V2MoSi (P42/mmc)

The starting structure is a calculated one from the Open Quantum Materials Database.

How was it computed?
We optimised the atoms and lattice with plane-wave r2SCAN in our DFT code, keeping the symmetry. For comparison we relaxed it with PBEsol (our DFT code).

Computing times, on virtual CPUs of a shared AMD EPYC server
Method | k-points | One run
r2SCAN (our DFT code) | 8×8×8 | 56 s on 1 CPU
PBEsol (our DFT code) | 8×8×8 | 38 s on 1 CPU
LAK (VASP) | 8×8×8 | not given
HSE06 (our DFT code) | 7×7×7 | 53 s on 6 CPUs
PBEsol+DMFT (w2dynamics) | 8×8×8 | not given
One run is the wall time to compute the 8-atom cell from scratch, at fixed geometry with those k-points, plus any analysis of its bands, orbitals and charges, which differs between methods. DMFT's k-points and times are for primitive cells, which can have fewer atoms, and one run covers its bands and all the iterations of its loop.

The resistivity is only the part that phonons cause in a perfect, ordered crystal, by the Boltzmann equation with harmonic phonons and no thermal expansion. In tests, half of 74 compounds measured 1.1 to 2 times r2SCAN's value, or 1.2 to 2.1 times PBEsol's, in part from their defects. A quarter measured more, carbides often several times as much, and a few about a third less than was computed. The mean over directions is the inverse of the mean conductivity, and is near a polycrystal's value.

Where are the atoms?
data_V2MoSi
_symmetry_space_group_name_H-M 'P42/mmc'
_symmetry_Int_Tables_number 131
_cell_length_a 4.709
_cell_length_b 4.709
_cell_length_c 4.84
_cell_angle_alpha 90
_cell_angle_beta 90
_cell_angle_gamma 90
loop_
_atom_site_label
_atom_site_fract_x
_atom_site_fract_y
_atom_site_fract_z
Si1 0 0.5 0
V1 0.2489 0 0
Mo1 0.5 0.5 0.25

What does the calculation predict?
Property | Method and value
Formation energy (eV/atom) | r2SCAN gives −0.493, PBEsol gives −0.508
Volume per atom (Å³) | r2SCAN gives 13.42, PBEsol gives 13.20
Resistivity from phonons at 300 K (mean over directions), in μΩ cm | r2SCAN gives 65.7, PBEsol gives 64.9
Bulk modulus (GPa) | PBEsol gives 230

It has no band gap in r2SCAN, and the states at the Fermi level are mainly V d. It has none in HSE06 either. Dynamical mean-field theory (PBEsol+DMFT in w2dynamics; U = 3.2 eV and J = 0.53 eV on Mo d; U = 4.9 eV and J = 0.64 eV on V d) describes the paramagnet at 600 K. Such results depend on U and J. The paramagnet is a Fermi liquid. It has a mass enhancement of 1.2 and no large unscreened d moment.

What is known of its stability?
At 0 K, r2SCAN finds no imaginary vibration in a supercell of 216 atoms.